Relaxed structures: Sc5ZrN6

In Sc5ZrN6, one N atom in 18 (site 2 of 2) was replaced by C or O. All runs used one cell of 36 atoms, in which the atoms and the lattice relaxed.

Sc5ZrN6 (C2/m), relaxed in r2SCAN:
{"group": "C2/m", "cell": {"a": 5.523, "b": 9.569, "c": 5.523, "beta": 109.45}, "sites": [["N", "4i", 0.2485, 0.5, 0.2515], ["N", "8j", 0.2487, 0.3343, 0.7491], ["Sc", "2a", 0, 0, 0], ["Sc", "4g", 0, 0.3321, 0], ["Sc", "4h", 0, 0.1664, 0.5], ["Zr", "2d", 0, 0.5, 0.5]]}

Sc5ZrN6 (C2/m), relaxed in HSE06:
{"group": "C2/m", "cell": {"a": 5.507, "b": 9.543, "c": 5.507, "beta": 109.44}, "sites": [["N", "4i", 0.2483, 0.5, 0.2516], ["N", "8j", 0.2486, 0.3344, 0.749], ["Sc", "2a", 0, 0, 0], ["Sc", "4g", 0, 0.3322, 0], ["Sc", "4h", 0, 0.1665, 0.5], ["Zr", "2d", 0, 0.5, 0.5]]}

C substituting for N (site 2 of 2) in Sc5ZrN6 (C2/m), 1 in 18, relaxed in r2SCAN:
36
Lattice="0.9232 -4.7959 5.2217 0.9218 4.7937 5.2199 -7.3841 0.0001 5.2226" pbc="T T T"
Sc -0.922 -1.594 2.611
Sc -0.918 1.592 2.61
N -2.773 -1.588 3.912
N -0.006 0.007 3.905
N -2.761 1.579 3.911
Sc -1.847 -3.188 5.22
Sc 0.921 -1.609 5.22
Sc -7.379 0.003 5.226
Sc -1.848 0.001 5.219
Sc -1.849 3.185 5.22
N -0.919 -1.585 6.532
N -3.694 0.002 6.529
N -6.471 1.593 6.532
N -0.918 1.589 6.532
N -3.674 3.205 6.548
N -0.936 4.791 6.534
Zr -2.772 -4.794 7.833
Sc -2.769 -1.596 7.833
Zr -5.529 -0.016 7.845
Zr 0.001 0 7.832
Sc -2.771 1.594 7.833
Sc -5.539 3.194 7.83
C -4.624 -1.583 9.13
N 0.914 -1.589 9.129
N -1.817 0.006 9.132
N -4.622 1.605 9.133
N 0.898 1.578 9.13
N -4.602 4.777 9.127
Sc -3.693 -3.192 10.449
Sc -3.693 0.001 10.443
Sc -6.46 1.61 10.443
Sc -3.695 3.184 10.441
N -2.752 1.579 11.746
N -5.547 3.206 11.735
N -5.562 0.005 11.767
Sc -4.617 1.592 13.052

C substituting for N (site 2 of 2) in Sc5ZrN6 (C2/m), 1 in 18, relaxed in PBEsol:
36
Lattice="0.9163 -4.761 5.184 0.915 4.7588 5.1822 -7.3305 0.0001 5.1851" pbc="T T T"
Sc -0.915 -1.583 2.592
Sc -0.912 1.581 2.591
N -2.752 -1.578 3.885
N -0.007 0.007 3.879
N -2.741 1.57 3.884
Sc -1.834 -3.166 5.181
Sc 0.912 -1.597 5.183
Sc -7.326 0.002 5.188
Sc -1.834 0.001 5.181
Sc -4.58 1.588 5.192
Sc -1.836 3.163 5.183
N -0.913 -1.575 6.484
N -3.666 0.002 6.481
N -6.424 1.582 6.484
N -0.912 1.58 6.484
N -3.649 3.179 6.498
N -0.928 4.757 6.485
Zr -2.752 -4.759 7.776
Sc -2.747 -1.585 7.775
Zr -5.492 -0.011 7.785
Zr 0.001 0 7.776
Sc -2.751 1.583 7.776
Sc -5.499 3.172 7.774
C -4.589 -1.575 9.066
N 0.908 -1.579 9.065
N -1.808 0.005 9.067
N -4.587 1.594 9.068
N 0.894 1.57 9.065
N -4.571 4.744 9.063
Sc -3.665 0.003 10.369
Sc -6.413 1.598 10.368
Sc -3.669 3.162 10.366
N -5.518 0.005 11.68
N -2.734 1.57 11.661
N -5.507 3.181 11.651
Sc -4.585 1.579 12.956

C substituting for N (site 2 of 2) in Sc5ZrN6 (C2/m), 1 in 18, relaxed in HSE06:
36
Lattice="0.9207 -4.7829 5.2076 0.9191 4.7805 5.2057 -7.3641 0.0001 5.2086" pbc="T T T"
Sc -0.919 -1.59 2.604
Sc -0.916 1.588 2.602
N -2.766 -1.582 3.9
N -0.005 0.008 3.894
N -2.753 1.573 3.9
Sc -1.842 -3.181 5.205
Sc 0.92 -1.604 5.205
Sc -7.359 0.003 5.212
Sc -1.843 0.001 5.205
Sc -1.844 3.177 5.205
N -0.915 -1.579 6.515
N -3.686 0.003 6.511
N -6.454 1.587 6.516
N -0.915 1.584 6.515
N -3.663 3.197 6.532
N -0.935 4.778 6.517
Zr -2.765 -4.781 7.812
Sc -2.763 -1.592 7.812
Zr -5.513 -0.017 7.825
Zr 0.001 0 7.811
Sc -2.764 1.59 7.811
Sc -5.524 3.185 7.809
C -4.612 -1.578 9.104
N 0.91 -1.583 9.104
N -1.81 0.007 9.106
N -4.61 1.6 9.107
N 0.894 1.572 9.104
N -4.588 4.763 9.102
Sc -3.683 -3.183 10.421
Sc -3.684 0 10.414
Sc -6.443 1.605 10.415
Sc -3.685 3.176 10.412
N -5.549 0.006 11.737
N -2.743 1.572 11.714
N -5.532 3.198 11.704
Sc -4.604 1.589 13.017

O substituting for N (site 2 of 2) in Sc5ZrN6 (C2/m), 1 in 18, relaxed in r2SCAN:
36
Lattice="0.9224 -4.7819 5.2044 0.9228 4.7808 5.2034 -7.3603 -0.0009 5.2014" pbc="T T T"
Sc -0.92 -1.592 2.601
Zr -3.675 -0.004 2.603
Sc -0.926 1.59 2.608
N 0.011 -3.19 3.9
N -2.765 -1.587 3.897
N 0.023 -0.005 3.898
Sc -1.837 -3.18 5.199
Sc 0.892 -1.607 5.227
Sc -1.834 0.001 5.2
Sc -4.576 1.578 5.218
Sc 0.919 1.605 5.202
Sc -1.837 3.176 5.204
N -0.928 -4.781 6.511
N -3.684 -3.193 6.513
N -6.425 -1.586 6.519
N -0.914 -1.589 6.507
N -3.696 0 6.512
N -6.424 1.581 6.508
N -0.912 1.583 6.509
Sc -2.726 -1.592 7.78
Zr -5.546 0.039 7.774
Zr 0.001 0.003 7.811
Sc -2.754 1.591 7.807
N -4.589 -4.768 9.1
N -1.853 -3.19 9.101
O -4.596 -1.598 9.109
N 0.92 -1.586 9.104
N -1.842 -0.007 9.098
N -4.603 1.572 9.099
Sc -3.659 0.022 10.423
Sc 1.838 -0.005 10.403
Sc -3.677 3.175 10.405
N -2.76 -1.586 11.7
N -5.516 -0.004 11.705
Sc -4.594 -1.588 13.012
Sc -4.613 1.565 12.989

O substituting for N (site 2 of 2) in Sc5ZrN6 (C2/m), 1 in 18, relaxed in PBEsol:
36
Lattice="0.9161 -4.7476 5.1669 0.9167 4.747 5.1662 -7.3079 -0.0008 5.1636" pbc="T T T"
Sc -0.913 -1.581 2.582
Zr -3.649 -0.004 2.584
Sc -0.918 1.579 2.589
N 0.011 -3.166 3.873
N -2.744 -1.577 3.87
N 0.02 -0.005 3.871
Sc -1.824 -3.158 5.162
Sc 0.889 -1.594 5.188
Sc -1.822 0.001 5.163
Sc -4.545 1.568 5.18
Sc 0.913 1.592 5.165
Sc -1.823 3.155 5.167
N -0.919 -4.747 6.463
N -3.658 -3.168 6.464
N -6.381 -1.576 6.47
N -0.908 -1.579 6.46
N -3.667 0 6.464
N -6.38 1.572 6.46
N -0.906 1.574 6.461
Sc -2.709 -1.581 7.726
Zr -5.504 0.035 7.721
Zr 0.002 0.003 7.754
Sc -2.735 1.581 7.75
N -4.558 -4.735 9.035
N -1.838 -3.165 9.036
O -4.563 -1.587 9.043
N 0.915 -1.576 9.039
N -1.829 -0.006 9.034
N -4.569 1.563 9.035
Sc -3.634 0.021 10.347
Sc 1.826 -0.005 10.329
Sc -3.65 3.154 10.33
N -2.741 -1.576 11.615
N -5.476 -0.004 11.62
Sc -4.561 -1.577 12.918
Sc -4.578 1.556 12.896

O substituting for N (site 2 of 2) in Sc5ZrN6 (C2/m), 1 in 18, relaxed in HSE06:
36
Lattice="0.9191 -4.7679 5.1895 0.9196 4.7669 5.1885 -7.3396 -0.0009 5.1874" pbc="T T T"
Sc -0.918 -1.588 2.594
Zr -3.664 -0.004 2.595
Sc -0.923 1.586 2.601
N 0.012 -3.181 3.888
N -2.758 -1.581 3.886
N 0.024 -0.006 3.886
Sc -1.832 -3.171 5.185
Sc 0.888 -1.602 5.214
Sc -1.829 0 5.186
Sc -4.562 1.572 5.205
Sc 0.916 1.599 5.187
Sc -1.832 3.168 5.19
N -0.927 -4.767 6.493
N -3.674 -3.184 6.496
N -6.406 -1.58 6.503
N -0.912 -1.584 6.489
N -3.687 -0.001 6.496
N -6.405 1.576 6.49
N -0.91 1.578 6.491
Sc -2.717 -1.588 7.757
Zr -5.531 0.039 7.753
Zr 0 0.003 7.789
Sc -2.747 1.587 7.785
N -4.576 -4.754 9.074
N -1.85 -3.181 9.075
O -4.585 -1.592 9.082
N 0.917 -1.581 9.077
N -1.838 -0.007 9.073
N -4.592 1.566 9.073
Sc -3.649 0.023 10.394
Sc 1.831 -0.005 10.373
Sc -3.667 3.167 10.376
N -2.754 -1.58 11.667
N -5.502 -0.005 11.672
Sc -4.583 -1.583 12.976
Sc -4.602 1.559 12.952
